Relaxed structures: TiHf4NbC6

One point defect at a time was put into TiHf4NbC6: C vacancy (site 4 of 6); Nb-on-Ti antisite; C interstitial. The perfect cell has 48 atoms. Its lattice was held, and the atoms relaxed.

A neutral C vacancy (site 4 of 6) in TiHf4NbC6 (P3m1), 48-atom cell, relaxed in r2SCAN:
{"group": "P3m1", "cell": {"a": 6.455, "c": 15.8}, "sites": [["C", "1a", 0, 0, 0.9131], ["C", "1b", "1/3", "2/3", 0.0848], ["C", "1b", "1/3", "2/3", 0.5842], ["C", "1c", "2/3", "1/3", 0.2563], ["C", "1c", "2/3", "1/3", 0.7417], ["C", "3d", 0.0003, 0.5002, 0.4172], ["C", "3d", 0.1657, 0.3313, 0.2561], ["C", "3d", 0.1673, 0.3346, 0.7424], ["C", "3d", 0.331, 0.1655, 0.5867], ["C", "3d", 0.3332, 0.1666, 0.0845], ["C", "3d", 0.5002, 0.0004, 0.9134], ["Hf", "1a", 0, 0, 0.1699], ["Hf", "1b", "1/3", "2/3", 0.8272], ["Hf", "1c", "2/3", "1/3", 0.5035], ["Hf", "1c", "2/3", "1/3", 0.9979], ["Hf", "3d", 0.0012, 0.5006, 0.1679], ["Hf", "3d", 0.1667, 0.3334, 0.9983], ["Hf", "3d", 0.1701, 0.3403, 0.5057], ["Hf", "3d", 0.3325, 0.1663, 0.828], ["Nb", "1b", "1/3", "2/3", 0.338], ["Nb", "3d", 0.3468, 0.1734, 0.3338], ["Ti", "1a", 0, 0, 0.6643], ["Ti", "3d", 0.5014, 0.0029, 0.6667]]}

A neutral C vacancy (site 4 of 6) in TiHf4NbC6 (P3m1), 48-atom cell, relaxed in PBEsol:
{"group": "P3m1", "cell": {"a": 6.412, "c": 15.671}, "sites": [["C", "1a", 0, 0, 0.9129], ["C", "1b", "1/3", "2/3", 0.0848], ["C", "1b", "1/3", "2/3", 0.5849], ["C", "1c", "2/3", "1/3", 0.2565], ["C", "1c", "2/3", "1/3", 0.7414], ["C", "3d", 0.0002, 0.5001, 0.4173], ["C", "3d", 0.1656, 0.3312, 0.2564], ["C", "3d", 0.1672, 0.3343, 0.7419], ["C", "3d", 0.3313, 0.1656, 0.5872], ["C", "3d", 0.3332, 0.1666, 0.0845], ["C", "3d", 0.5002, 0.0003, 0.9131], ["Hf", "1a", 0, 0, 0.1701], ["Hf", "1b", "1/3", "2/3", 0.8269], ["Hf", "1c", "2/3", "1/3", 0.5035], ["Hf", "1c", "2/3", "1/3", 0.9979], ["Hf", "3d", 0.0012, 0.5006, 0.1681], ["Hf", "3d", 0.1667, 0.3334, 0.9982], ["Hf", "3d", 0.1699, 0.3398, 0.5057], ["Hf", "3d", 0.3327, 0.1663, 0.8277], ["Nb", "1b", "1/3", "2/3", 0.3383], ["Nb", "3d", 0.3463, 0.1732, 0.3339], ["Ti", "1a", 0, 0, 0.6643], ["Ti", "3d", 0.5013, 0.0026, 0.6665]]}

A neutral Nb-on-Ti antisite in TiHf4NbC6 (P3m1), 48-atom cell, relaxed in r2SCAN:
{"group": "P3m1", "cell": {"a": 6.455, "c": 15.8}, "sites": [["C", "1a", 0, 0, 0.4165], ["C", "1a", 0, 0, 0.9138], ["C", "1b", "1/3", "2/3", 0.0845], ["C", "1b", "1/3", "2/3", 0.5871], ["C", "1c", "2/3", "1/3", 0.2551], ["C", "1c", "2/3", "1/3", 0.743], ["C", "3d", 0.0002, 0.5001, 0.4163], ["C", "3d", 0.1667, 0.3333, 0.2551], ["C", "3d", 0.1673, 0.3345, 0.7435], ["C", "3d", 0.3332, 0.1666, 0.0847], ["C", "3d", 0.3348, 0.1674, 0.5867], ["C", "3d", 0.5001, 0.0003, 0.9139], ["Hf", "1a", 0, 0, 0.1686], ["Hf", "1b", "1/3", "2/3", 0.8281], ["Hf", "1c", "2/3", "1/3", 0.503], ["Hf", "1c", "2/3", "1/3", 0.9987], ["Hf", "3d", 0.1667, 0.3335, 0.9987], ["Hf", "3d", 0.1672, 0.3343, 0.5024], ["Hf", "3d", 0.3343, 0.1671, 0.8288], ["Hf", "3d", 0.5, 0.0001, 0.1688], ["Nb", "1a", 0, 0, 0.6655], ["Nb", "1b", "1/3", "2/3", 0.3359], ["Nb", "3d", 0.3334, 0.1667, 0.3359], ["Ti", "3d", 0.5001, 0.0003, 0.6653]]}

A neutral Nb-on-Ti antisite in TiHf4NbC6 (P3m1), 48-atom cell, relaxed in PBEsol:
{"group": "P3m1", "cell": {"a": 6.412, "c": 15.671}, "sites": [["C", "1a", 0, 0, 0.4165], ["C", "1a", 0, 0, 0.9135], ["C", "1b", "1/3", "2/3", 0.0845], ["C", "1b", "1/3", "2/3", 0.5876], ["C", "1c", "2/3", "1/3", 0.2553], ["C", "1c", "2/3", "1/3", 0.7425], ["C", "3d", 0.0002, 0.5001, 0.4163], ["C", "3d", 0.1667, 0.3333, 0.2553], ["C", "3d", 0.1675, 0.3349, 0.7431], ["C", "3d", 0.3333, 0.1666, 0.0847], ["C", "3d", 0.3351, 0.1676, 0.587], ["C", "3d", 0.5001, 0.0002, 0.9137], ["Hf", "1a", 0, 0, 0.1688], ["Hf", "1b", "1/3", "2/3", 0.828], ["Hf", "1c", "2/3", "1/3", 0.503], ["Hf", "1c", "2/3", "1/3", 0.9986], ["Hf", "3d", 0.1667, 0.3335, 0.9986], ["Hf", "3d", 0.1671, 0.3342, 0.5025], ["Hf", "3d", 0.3342, 0.1671, 0.8285], ["Hf", "3d", 0.5, 0.0001, 0.169], ["Nb", "1a", 0, 0, 0.6655], ["Nb", "1b", "1/3", "2/3", 0.336], ["Nb", "3d", 0.3334, 0.1667, 0.336], ["Ti", "3d", 0.5001, 0.0002, 0.6653]]}

A neutral C interstitial in TiHf4NbC6 (P3m1), 48-atom cell, relaxed in r2SCAN:
49
Lattice="3.2274 -5.59 0 -6.4548 0 0 0 0 -15.8001" pbc="T T T"
Hf -3.223 -5.583 -15.788
Hf 0.014 -5.582 -15.798
Hf -4.833 -2.795 -15.788
Hf -1.598 -2.786 -15.788
C -1.606 -4.63 -14.435
C 1.638 -4.644 -14.407
C -3.199 -1.871 -14.435
C 0.029 -1.847 -14.442
Hf -4.769 -0.89 -13.184
Hf -3.19 -3.705 -13.118
Hf 0.023 -3.705 -13.081
Hf -1.583 -0.923 -13.081
C 0.121 -5.52 -11.769
C -1.677 -2.832 -11.74
C -4.933 -2.593 -11.634
C -6.326 -0.181 -11.634
C -5.222 -1.151 -10.933
Ti -1.622 -4.616 -10.495
Ti -3.195 -1.892 -10.495
Ti 1.55 -4.695 -10.445
Ti -0.366 -2.075 -10.362
C -4.955 -0.998 -9.438
C -3.277 -3.755 -9.266
C -0.075 -3.794 -9.23
C -1.709 -0.963 -9.23
Hf -1.704 -2.847 -7.862
Hf 1.55 -2.848 -7.929
Hf -3.282 -0.031 -7.912
Hf -0.077 -0.028 -7.929
C -1.672 -4.705 -6.577
C 1.558 -4.691 -6.591
C -3.297 -1.891 -6.577
C -0.049 -1.891 -6.573
Nb -3.276 -3.755 -5.299
Nb -0.035 -3.75 -5.299
Nb -4.88 -0.954 -5.323
Nb -1.651 -0.951 -5.299
C -1.643 -2.812 -4.028
C 1.582 -2.816 -4.027
C -3.259 -0.018 -4.028
C -0.034 -0.017 -4.027
Hf -1.63 -4.668 -2.67
Hf 1.599 -4.667 -2.665
Hf -3.244 -1.872 -2.67
Hf -0.015 -1.872 -2.671
C -3.232 -3.729 -1.341
C -0.004 -3.731 -1.334
C -4.843 -0.933 -1.336
C -1.62 -0.933 -1.334

A neutral C interstitial in TiHf4NbC6 (P3m1), 48-atom cell, relaxed in PBEsol:
49
Lattice="3.2062 -5.5533 0 -6.4125 0 0 0 0 -15.6706" pbc="T T T"
Hf -3.206 -5.548 -15.657
Hf 0.011 -5.547 -15.667
Hf -4.804 -2.779 -15.657
Hf -1.591 -2.77 -15.657
C -1.6 -4.601 -14.319
C 1.622 -4.617 -14.291
C -3.182 -1.861 -14.319
C 0.024 -1.837 -14.323
Hf -4.74 -0.885 -13.078
Hf -3.181 -3.688 -12.999
Hf 0.017 -3.682 -12.97
Hf -1.577 -0.922 -12.97
C 0.109 -5.49 -11.665
C -1.665 -2.813 -11.644
C -4.904 -2.576 -11.53
C -6.287 -0.182 -11.53
C -5.169 -1.133 -10.849
Ti 1.551 -4.658 -10.363
Ti -1.603 -4.579 -10.406
Ti -3.164 -1.875 -10.406
Ti -0.357 -2.057 -10.278
C -4.92 -0.99 -9.36
C -0.069 -3.767 -9.156
C -3.252 -3.728 -9.196
C -1.694 -0.953 -9.156
Hf 1.544 -2.826 -7.865
Hf -0.072 -0.027 -7.865
Hf -1.687 -2.825 -7.802
Hf -3.26 -0.031 -7.848
C -1.659 -4.672 -6.519
C 1.55 -4.658 -6.534
C -3.273 -1.877 -6.519
C -0.046 -1.878 -6.517
Nb -3.255 -3.73 -5.259
Nb -0.037 -3.726 -5.259
Nb -4.849 -0.948 -5.278
Nb -1.642 -0.946 -5.259
C -1.633 -2.794 -4
C 1.571 -2.797 -3.997
C -3.238 -0.018 -3.998
C -0.034 -0.017 -3.997
Hf -0.016 -1.861 -2.651
Hf -1.621 -4.639 -2.65
Hf 1.587 -4.637 -2.647
Hf -3.224 -1.861 -2.65
C -3.213 -3.706 -1.331
C -0.007 -3.708 -1.325
C -4.814 -0.928 -1.327
C -1.611 -0.929 -1.325
